Relaxed structures: BaHOBr

In BaHOBr, one Br atom in 8 was replaced by Cl, Te or I. All runs used one cell of 32 atoms, in which the atoms and the lattice relaxed.

BaHOBr (Pnma), relaxed in HSE06:
{"group": "Pnma", "cell": {"a": 7.605, "b": 4.384, "c": 10.765}, "sites": [["Ba", "4c", 0.1949, 0.25, 0.0911], ["Br", "4c", 0.0361, 0.75, 0.3221], ["H", "4c", 0.2321, 0.75, 0.9055], ["O", "4c", 0.139, 0.75, 0.9659]]}

BaHOBr (Pnma), relaxed in PBEsol:
{"group": "Pnma", "cell": {"a": 7.46, "b": 4.318, "c": 10.447}, "sites": [["Ba", "4c", 0.196, 0.25, 0.0936], ["Br", "4c", 0.0372, 0.75, 0.3245], ["H", "4c", 0.2432, 0.75, 0.9046], ["O", "4c", 0.1404, 0.75, 0.9625]]}

BaHOBr (Pnma), relaxed in r2SCAN+D4:
{"group": "Pnma", "cell": {"a": 7.581, "b": 4.381, "c": 10.402}, "sites": [["Ba", "4c", 0.1962, 0.25, 0.0932], ["Br", "4c", 0.0336, 0.75, 0.3236], ["H", "4c", 0.2393, 0.75, 0.9038], ["O", "4c", 0.1395, 0.75, 0.9611]]}

Cl substituting for Br in BaHOBr (Pnma), 1 in 8, relaxed in HSE06:
32
Lattice="-7.5773 4.3746 0.0187 7.5773 4.3746 -0.0187 0.0262 -4.3746 -10.6965" pbc="T T T"
O 1.104 -1.086 -10.303
O 1.104 3.274 -10.303
Ba -1.427 -1.078 -9.676
H 1.841 -1.069 -9.687
Ba -1.427 3.266 -9.676
H 1.841 3.256 -9.687
Br -4.015 1.094 -8.771
Br 3.539 1.094 -8.796
Cl -0.238 1.094 -7.252
Br -0.286 5.468 -7.221
H -2.047 -1.242 -6.396
H -2.047 3.429 -6.396
Ba 2.277 -1.071 -6.349
Ba 2.277 3.258 -6.349
O 4.831 3.242 -5.765
O -2.746 3.32 -5.746
O -4.825 1.094 -5.021
O 2.698 1.094 -4.967
Ba -2.264 1.094 -4.499
H 2.072 5.468 -4.362
H 1.985 1.094 -4.323
Ba -2.348 5.468 -4.313
Br 0.27 -1.095 -3.45
Br 0.27 3.282 -3.45
Br -3.504 3.267 -1.889
Br 4.073 3.295 -1.908
H -1.732 1.094 -0.982
Ba 1.49 1.094 -0.958
H -1.761 5.468 -0.989
Ba 1.493 5.468 -0.986
O -1.041 5.468 -0.354
O -1.038 1.094 -0.318

Cl substituting for Br in BaHOBr (Pnma), 1 in 8, relaxed in PBEsol:
32
Lattice="-7.4365 4.3107 0.0176 7.4365 4.3107 -0.0176 0.025 -4.3107 -10.3689" pbc="T T T"
O 1.095 -1.068 -9.944
O 1.095 3.223 -9.944
H 1.897 -1.037 -9.389
H 1.897 3.193 -9.389
Ba -1.408 -1.058 -9.346
Ba -1.408 3.213 -9.346
Br 3.477 1.078 -8.556
Br -3.955 1.078 -8.523
Cl -0.227 1.078 -7.023
Br -0.297 5.388 -6.957
H -1.933 -1.314 -6.207
Ba 2.226 -1.047 -6.189
Ba 2.226 3.202 -6.189
H -1.933 3.469 -6.207
O 4.751 3.18 -5.63
O -2.686 3.286 -5.613
O -4.739 1.078 -4.851
O 2.631 1.078 -4.769
Ba -2.208 1.078 -4.369
H 1.851 1.078 -4.181
H 1.957 5.388 -4.233
Ba -2.309 5.388 -4.128
Br 0.269 -1.081 -3.367
Br 0.269 3.236 -3.367
Br -3.429 3.204 -1.803
Br 4.007 3.262 -1.82
H -1.769 1.078 -0.957
H -1.825 5.388 -0.961
Ba 1.466 5.388 -0.986
Ba 1.47 1.078 -0.949
O -1.038 5.388 -0.383
O -1.022 1.078 -0.328

Cl substituting for Br in BaHOBr (Pnma), 1 in 8, relaxed in r2SCAN:
32
Lattice="-7.5756 4.3835 0.0157 7.5756 4.3835 -0.0157 0.0226 -4.3835 -10.4377" pbc="T T T"
O 1.102 -1.087 -10.009
O 1.102 3.279 -10.009
Ba -1.439 -1.078 -9.423
H 1.882 -1.069 -9.443
Ba -1.439 3.27 -9.423
H 1.882 3.261 -9.443
Br -4.014 1.096 -8.569
Br 3.553 1.096 -8.597
Cl -0.237 1.096 -7.068
Br -0.272 5.479 -7.029
H -2.005 -1.243 -6.253
H -2.005 3.435 -6.253
Ba 2.265 -1.071 -6.217
Ba 2.265 3.263 -6.217
O 4.828 3.25 -5.664
O -2.748 3.325 -5.649
O -4.829 1.096 -4.871
O 2.696 1.096 -4.811
Ba -2.266 1.096 -4.375
H 1.944 1.096 -4.208
Ba -2.339 5.479 -4.199
H 2.027 5.479 -4.245
Br 0.254 -1.095 -3.376
Br 0.254 3.287 -3.376
Br -3.514 3.267 -1.833
Br 4.062 3.308 -1.849
H -1.76 1.096 -0.973
H -1.8 5.479 -0.979
Ba 1.498 5.479 -0.976
Ba 1.496 1.096 -0.947
O -1.043 5.479 -0.383
O -1.035 1.096 -0.338

Cl substituting for Br in BaHOBr (Pnma), 1 in 8, relaxed in r2SCAN+D4:
32
Lattice="-7.5515 4.3737 0.016 7.5515 4.3737 -0.016 0.0232 -4.3737 -10.3285" pbc="T T T"
O 1.103 -1.084 -9.889
O 1.103 3.271 -9.889
Ba -1.434 -1.075 -9.315
H 1.898 -1.063 -9.345
H 1.898 3.249 -9.345
Ba -1.434 3.262 -9.315
Br -3.993 1.093 -8.483
Br 3.55 1.093 -8.513
Cl -0.232 1.093 -6.989
Br -0.265 5.467 -6.949
H -1.978 -1.239 -6.187
Ba 2.257 -1.067 -6.163
Ba 2.257 3.254 -6.163
H -1.978 3.426 -6.187
O 4.816 3.243 -5.618
O -2.735 3.317 -5.602
O -4.82 1.093 -4.81
O 2.685 1.093 -4.749
Ba -2.262 1.093 -4.321
H 1.918 1.093 -4.166
H 1.997 5.467 -4.203
Ba -2.331 5.467 -4.148
Br 0.247 -1.091 -3.344
Br 0.247 3.277 -3.344
Br -3.508 3.258 -1.808
Br 4.043 3.303 -1.824
H -1.768 1.093 -0.965
H -1.817 5.467 -0.968
Ba 1.492 5.467 -0.974
Ba 1.494 1.093 -0.943
O -1.045 5.467 -0.393
O -1.032 1.093 -0.343

Te substituting for Br in BaHOBr (Pnma), 1 in 8, spin-polarized, relaxed in HSE06:
32
Lattice="-7.5724 4.4118 -0.087 7.5724 4.4118 0.087 -0.1209 -4.4118 -10.9739" pbc="T T T"
O 0.872 -1.114 -10.656
O 0.872 3.32 -10.656
Ba -1.686 -1.105 -10.089
Ba -1.686 3.311 -10.089
H 1.474 -1.107 -9.908
H 1.474 3.313 -9.908
Br -4.187 1.103 -9.031
Br 3.258 1.103 -8.938
Te -0.243 1.103 -7.638
Br -0.342 5.515 -7.452
H -1.987 -1.068 -6.499
H -1.987 3.274 -6.499
Ba 2.324 -1.143 -6.358
Ba 2.324 3.349 -6.358
O -2.695 3.248 -5.846
O 4.878 3.37 -5.759
O -4.849 1.103 -5.061
O 2.777 1.103 -5.074
Ba -2.272 5.515 -4.572
Ba -2.326 1.103 -4.388
H 2.072 1.103 -4.421
H 2.007 5.515 -4.334
Br 0.261 -1.1 -3.503
Br 0.261 3.306 -3.503
Br -3.556 3.316 -2.016
Br 4.017 3.302 -1.929
H -1.818 1.103 -1.095
H -1.803 5.515 -1.134
Ba 1.446 1.103 -0.989
Ba 1.424 5.515 -0.981
O -1.123 5.515 -0.455
O -1.115 1.103 -0.441

Te substituting for Br in BaHOBr (Pnma), 1 in 8, spin-polarized, relaxed in PBEsol:
32
Lattice="-7.3982 4.3498 -0.1081 7.3982 4.3498 0.1081 -0.1515 -4.3498 -10.6694" pbc="T T T"
O 0.823 -1.106 -10.334
O 0.823 3.28 -10.334
Ba -1.7 -1.093 -9.786
Ba -1.7 3.268 -9.786
H 1.448 -1.102 -9.586
H 1.448 3.277 -9.586
Br -4.147 1.087 -8.818
Br 3.087 1.087 -8.68
Te -0.258 1.087 -7.413
Br -0.353 5.437 -7.267
H -1.858 -1.047 -6.359
H -1.858 3.222 -6.359
Ba 2.245 -1.135 -6.178
Ba 2.245 3.31 -6.178
O -2.621 3.204 -5.744
O 4.777 3.321 -5.636
O -4.744 1.087 -4.886
O 2.688 1.087 -4.886
Ba -2.218 5.437 -4.437
Ba -2.239 1.087 -4.271
H 1.921 1.087 -4.282
H 1.895 5.437 -4.165
Br 0.26 -1.095 -3.414
Br 0.26 3.27 -3.414
Br -3.463 3.274 -1.966
Br 3.935 3.251 -1.858
H -1.869 1.087 -1.089
H -1.845 5.437 -1.117
Ba 1.423 1.087 -0.985
Ba 1.402 5.437 -0.961
O -1.114 1.087 -0.47
O -1.116 5.437 -0.467

Te substituting for Br in BaHOBr (Pnma), 1 in 8, spin-polarized, relaxed in r2SCAN:
32
Lattice="-7.5734 4.4195 -0.0875 7.5734 4.4195 0.0875 -0.1245 -4.4195 -10.7308" pbc="T T T"
O 0.861 -1.12 -10.393
O 0.861 3.33 -10.393
Ba -1.703 -1.114 -9.858
Ba -1.703 3.324 -9.858
H 1.475 -1.132 -9.65
H 1.475 3.342 -9.65
Br -4.205 1.105 -8.862
Br 3.28 1.105 -8.75
Te -0.248 1.105 -7.443
Br -0.33 5.524 -7.311
H -1.951 -1.078 -6.376
H -1.951 3.288 -6.376
Ba 2.322 -1.15 -6.219
Ba 2.322 3.36 -6.219
O -2.69 3.254 -5.754
O 4.884 3.375 -5.666
O -4.832 1.105 -4.907
O 2.779 1.105 -4.923
Ba -2.265 5.524 -4.45
Ba -2.295 1.105 -4.276
H 2.036 1.105 -4.31
H 2.002 5.524 -4.202
Br 0.256 -1.114 -3.429
Br 0.256 3.324 -3.429
Br -3.569 3.328 -1.974
Br 4.004 3.301 -1.887
H -1.872 1.105 -1.092
H -1.834 5.524 -1.127
Ba 1.453 1.105 -0.985
Ba 1.436 5.524 -0.958
O -1.122 1.105 -0.489
O -1.124 5.524 -0.476

Te substituting for Br in BaHOBr (Pnma), 1 in 8, spin-polarized, relaxed in r2SCAN+D4:
32
Lattice="-7.547 4.4069 -0.0893 7.547 4.4069 0.0893 -0.1277 -4.4069 -10.6287" pbc="T T T"
O 0.855 -1.118 -10.283
O 0.855 3.321 -10.283
Ba -1.705 -1.112 -9.757
Ba -1.705 3.316 -9.757
H 1.474 -1.136 -9.545
H 1.474 3.339 -9.545
Br -4.197 1.102 -8.788
Br 3.272 1.102 -8.667
Te -0.246 1.102 -7.365
Br -0.324 5.509 -7.249
H -1.928 -1.076 -6.326
H -1.928 3.28 -6.326
Ba 2.312 -1.148 -6.163
Ba 2.312 3.352 -6.163
O -2.676 3.244 -5.716
O 4.871 3.366 -5.626
O 2.765 1.102 -4.863
O -4.815 1.102 -4.848
Ba -2.256 5.509 -4.403
H 2.011 1.102 -4.263
Ba -2.279 1.102 -4.23
H 1.987 5.509 -4.149
Br 0.251 -1.114 -3.398
Br 0.251 3.317 -3.398
Br -3.563 3.321 -1.957
Br 3.984 3.29 -1.867
H -1.887 1.102 -1.088
H -1.844 5.509 -1.12
Ba 1.448 1.102 -0.983
Ba 1.434 5.509 -0.95
O -1.124 1.102 -0.5
O -1.123 5.509 -0.482

I substituting for Br in BaHOBr (Pnma), 1 in 8, relaxed in HSE06:
32
Lattice="-7.6631 4.4013 -0.0215 7.6631 4.4013 0.0215 -0.0301 -4.4013 -10.8514" pbc="T T T"
O 0.991 -1.116 -10.516
O 0.991 3.316 -10.516
Ba -1.568 -1.122 -9.946
Ba -1.568 3.323 -9.946
H 1.646 -1.143 -9.814
H 1.646 3.344 -9.814
Br -4.158 1.1 -8.947
Br 3.544 1.1 -8.924
I -0.286 1.1 -7.374
Br -0.272 5.502 -7.379
Ba 2.397 -1.128 -6.369
H -2.049 -1.028 -6.401
H -2.049 3.228 -6.401
Ba 2.397 3.328 -6.369
O -2.749 3.276 -5.744
O 4.914 3.326 -5.723
O 2.814 1.1 -5.061
O -4.885 1.1 -5.015
Ba -2.302 5.502 -4.47
H 2.111 1.1 -4.406
H 2.058 5.502 -4.358
Ba -2.36 1.1 -4.336
Br 0.287 -1.105 -3.486
Br 0.287 3.305 -3.486
Br -3.581 3.312 -1.942
Br 4.082 3.29 -1.92
H -1.809 1.1 -1.083
H -1.78 5.502 -1.063
Ba 1.472 1.1 -1.01
Ba 1.469 5.502 -0.958
O -1.088 1.1 -0.449
O -1.086 5.502 -0.398

I substituting for Br in BaHOBr (Pnma), 1 in 8, relaxed in PBEsol:
32
Lattice="-7.5118 4.3348 -0.0189 7.5118 4.3348 0.0189 -0.0268 -4.3348 -10.5479" pbc="T T T"
O 0.985 -1.103 -10.196
O 0.985 3.271 -10.196
Ba -1.539 -1.111 -9.642
Ba -1.539 3.278 -9.642
H 1.698 -1.147 -9.53
H 1.698 3.314 -9.53
Br -4.085 1.084 -8.727
Br 3.456 1.084 -8.693
Br -0.27 5.419 -7.161
I -0.283 1.084 -7.148
Ba 2.346 -1.115 -6.211
H -1.929 -1 -6.232
H -1.929 3.168 -6.232
Ba 2.346 3.283 -6.211
O -2.68 3.225 -5.609
O 4.832 3.277 -5.59
O 2.747 1.084 -4.887
O -4.792 1.084 -4.828
H 1.984 1.084 -4.279
Ba -2.246 5.419 -4.315
Ba -2.294 1.084 -4.177
H 1.944 5.419 -4.217
Br 0.296 -1.092 -3.418
Br 0.296 3.259 -3.418
Br -3.503 3.27 -1.866
Br 4.009 3.232 -1.847
H -1.879 1.084 -1.054
Ba 1.449 1.084 -1.021
H -1.828 5.419 -1.033
Ba 1.453 5.419 -0.954
O -1.083 1.084 -0.487
O -1.073 5.419 -0.415

I substituting for Br in BaHOBr (Pnma), 1 in 8, relaxed in r2SCAN:
32
Lattice="-7.6634 4.4097 -0.0217 7.6634 4.4097 0.0217 -0.031 -4.4097 -10.6148" pbc="T T T"
O 0.987 -1.122 -10.263
O 0.987 3.327 -10.263
Ba -1.577 -1.128 -9.723
Ba -1.577 3.333 -9.723
H 1.663 -1.156 -9.577
H 1.663 3.361 -9.577
Br -4.15 1.102 -8.768
Br 3.552 1.102 -8.733
I -0.265 1.102 -7.212
Br -0.26 5.512 -7.219
H -2.018 -1.04 -6.278
H -2.018 3.245 -6.278
Ba 2.394 -1.134 -6.233
Ba 2.394 3.338 -6.233
O -2.745 3.283 -5.647
O 4.918 3.331 -5.625
O -4.874 1.102 -4.86
O 2.814 1.102 -4.909
Ba -2.293 5.512 -4.351
H 2.074 1.102 -4.293
Ba -2.337 1.102 -4.221
H 2.038 5.512 -4.234
Br 0.279 -1.114 -3.422
Br 0.279 3.319 -3.422
Br -3.595 3.324 -1.896
Br 4.069 3.291 -1.874
H -1.865 1.102 -1.071
H -1.816 5.512 -1.055
Ba 1.48 1.102 -1.01
Ba 1.48 5.512 -0.947
O -1.094 1.102 -0.494
O -1.086 5.512 -0.426

I substituting for Br in BaHOBr (Pnma), 1 in 8, relaxed in r2SCAN+D4:
32
Lattice="-7.6363 4.3983 -0.022 7.6363 4.3983 0.022 -0.0316 -4.3983 -10.5153" pbc="T T T"
O 0.987 -1.119 -10.157
O 0.987 3.319 -10.157
Ba -1.572 -1.126 -9.626
Ba -1.572 3.325 -9.626
H 1.673 -1.154 -9.482
H 1.673 3.353 -9.482
Br -4.13 1.1 -8.689
Br 3.543 1.1 -8.651
Br -0.255 5.498 -7.151
I -0.258 1.1 -7.142
Ba 2.382 -1.132 -6.177
H -1.999 -1.038 -6.228
H -1.999 3.237 -6.228
Ba 2.382 3.331 -6.177
O -2.733 3.275 -5.605
O 4.903 3.322 -5.583
O -4.86 1.1 -4.799
O 2.8 1.1 -4.849
Ba -2.284 5.498 -4.304
Ba -2.325 1.1 -4.175
H 2.049 1.1 -4.246
H 2.014 5.498 -4.187
Br 0.272 -1.112 -3.393
Br 0.272 3.312 -3.393
Br -3.587 3.316 -1.875
Br 4.049 3.281 -1.853
H -1.875 1.1 -1.067
H -1.823 5.498 -1.051
Ba 1.478 1.1 -1.008
Ba 1.479 5.498 -0.945
O -1.093 1.1 -0.503
O -1.084 5.498 -0.433
